Relaxed structures: TiSi

A uniaxial stress strained TiSi along [100]. Positive strain is tensile. The atoms and the rest of the lattice relaxed, so that the only stress is the imposed one.

TiSi (Cmmm), -2% uniaxial strain along [100], relaxed in PBE:
{"group": "Cmmm", "cell": {"a": 3.584, "b": 4.246, "c": 3.825}, "sites": [["Si", "2d", 0, 0, 0.5], ["Ti", "2b", 0, 0.5, 0]]}

TiSi (Cmmm), -1% uniaxial strain along [100], relaxed in PBE:
{"group": "Cmmm", "cell": {"a": 3.621, "b": 4.22, "c": 3.817}, "sites": [["Si", "2d", 0, 0, 0.5], ["Ti", "2b", 0, 0.5, 0]]}

TiSi (Cmmm), +1% uniaxial strain along [100], relaxed in PBE:
{"group": "Cmmm", "cell": {"a": 3.694, "b": 4.158, "c": 3.806}, "sites": [["Si", "2d", 0, 0, 0.5], ["Ti", "2b", 0, 0.5, 0]]}

TiSi (Cmmm), +2% uniaxial strain along [100], relaxed in PBE:
{"group": "Cmmm", "cell": {"a": 3.73, "b": 4.129, "c": 3.8}, "sites": [["Si", "2d", 0, 0, 0.5], ["Ti", "2b", 0, 0.5, 0]]}

TiSi (Cmmm), +2% uniaxial strain along [100], other dimensions held, relaxed in PBE:
{"group": "Cmmm", "cell": {"a": 3.73, "b": 4.189, "c": 3.811}, "sites": [["Si", "2d", 0, 0, 0.5], ["Ti", "2b", 0, 0.5, 0]]}
